Crystal record: BeZnPb2As4 (I-4)

This crystal was modelled from BeZnSn2As4 (I-4) by replacing Sn by Pb.

r2SCAN: meta-GGA DFT (our DFT code), gave the structure
PBEsol: plane-wave DFT (our DFT code), relaxed for itself
MACE-MPA-0: machine-learned potential, relaxed for itself
BEEF-vdW: plane-wave DFT (VASP), relaxed for itself

Computing times, on virtual CPUs of a shared Intel Xeon server
Method | k-points | One run
r2SCAN (our DFT code) | 9×9×9 | 4.7 min on 4 CPUs
PBEsol (our DFT code) | 9×9×9 | 5.3 min on 1 CPU
BEEF-vdW (VASP) | 9×9×9 | not given
HSE06 (our DFT code) | 9×9×9 | 3 min on 16 CPUs
MACE-MPA-0 | n/a | under 1 s on 1 CPU
One run is the wall time to compute the 8-atom cell from scratch, at fixed geometry with those k-points, plus any analysis of its bands, orbitals and charges, which differs between methods.

BEEF-vdW is a GGA with nonlocal correlation for dispersion forces, fitted with surface chemistry in mind. The density of states is a broadened average over interpolated bands, and can be 20% or more from the value at the Fermi level itself.

Property | Method and value
Formation energy (eV/atom) | r2SCAN gives −0.120, PBEsol gives 0.013, MACE-MPA-0 gives −0.012, BEEF-vdW gives −0.011
Volume per atom (Å³) | r2SCAN gives 24.95, PBEsol gives 24.56, MACE-MPA-0 gives 25.27, BEEF-vdW gives 26.36
Bulk modulus (GPa) | MACE-MPA-0 gives 57
Density of states within 0.4 eV of E_F (states/eV per atom) | r2SCAN gives 0.07, PBEsol gives 0.12, BEEF-vdW gives 0.14

It has no band gap in r2SCAN, and the states at the Fermi level are mainly As p.

At 0 K, r2SCAN finds no imaginary vibration at the zone centre.

data_BeZnPb2As4
_symmetry_space_group_name_H-M 'I-4'
_symmetry_Int_Tables_number 82
_cell_length_a 5.817
_cell_length_b 5.817
_cell_length_c 11.798
_cell_angle_alpha 90
_cell_angle_beta 90
_cell_angle_gamma 90
loop_
_atom_site_label
_atom_site_fract_x
_atom_site_fract_y
_atom_site_fract_z
Be1 0 0 0
Zn1 0.5 0 0.25
As1 0.3025 0.2645 0.3803
Pb1 0 0 0.5
Pb2 0 0.5 0.25